Trigonal SnSi5N8 from first principles

SnSi5N8 was built from GeSi5N8 (R-3m; itself made from Si3N4 by substitution) by replacing Ge by Sn.

Method
VASP relaxed the cell in PBEsol, with PBE PAW potentials (N, Si, Sn_d), a 520 eV cutoff, Gaussian smearing of 0.02 eV. That geometry also served for the hybrid HSE06@PBE (GPAW). A copy was also relaxed with the machine-learned potential PET-OMat-S.

Computing times, on virtual CPUs of a shared Intel Xeon server
Method | k-points | One run
PBEsol (VASP) | 6×6×6 | not given
GLLB-SC (GPAW) | 6×6×6 | 3.4 min on 2 CPUs
HSE06@PBE (GPAW) | 4×4×4 | 7.1 min on 4 CPUs
PET-OMat-S | n/a | under 1 s on 1 CPU
One run is the wall time to compute the 14-atom cell from scratch, at fixed geometry with those k-points, plus any analysis of its bands, orbitals and charges, which differs between methods.

Structure
The crystal is trigonal (R-3m). Its primitive cell in extended XYZ format, in Å:
14
Lattice="2.8061 1.6201 4.6706 -2.8061 1.6201 4.6706 0 -3.2402 4.6706" pbc="T T T"
N 0 0 3.43
N 1.427 -0.824 8.024
N -1.427 -0.824 8.024
N 0 1.648 8.024
N 1.427 0.824 5.988
N 0 -1.648 5.988
N 0 0 10.582
N -1.427 0.824 5.988
Si 1.403 0.81 2.335
Si 0 -1.62 2.335
Si -1.403 0.81 2.335
Si 0 0 8.691
Si 0 0 5.321
Sn 0 0 0

Stability
At 0 K, PBEsol finds no imaginary vibration at the zone centre.

Properties
Property | PBEsol | HSE06@PBE | PET-OMat-S
Band gap (eV) | 2.41 | 3.80 | n/a
Formation energy (eV/atom) | −0.820 | n/a | −0.654
Volume per atom (Å³) | 9.10 | n/a | 9.27
Mean static permittivity | 14.1 | n/a | n/a
Bulk modulus (GPa) | 274 | n/a | 253

In PBEsol the gap is nearly direct; the valence edge is mainly N p; the conduction edge is mainly Si s and Si p. GLLB-SC in the program GPAW disagrees on the band gap, giving 4.81 eV.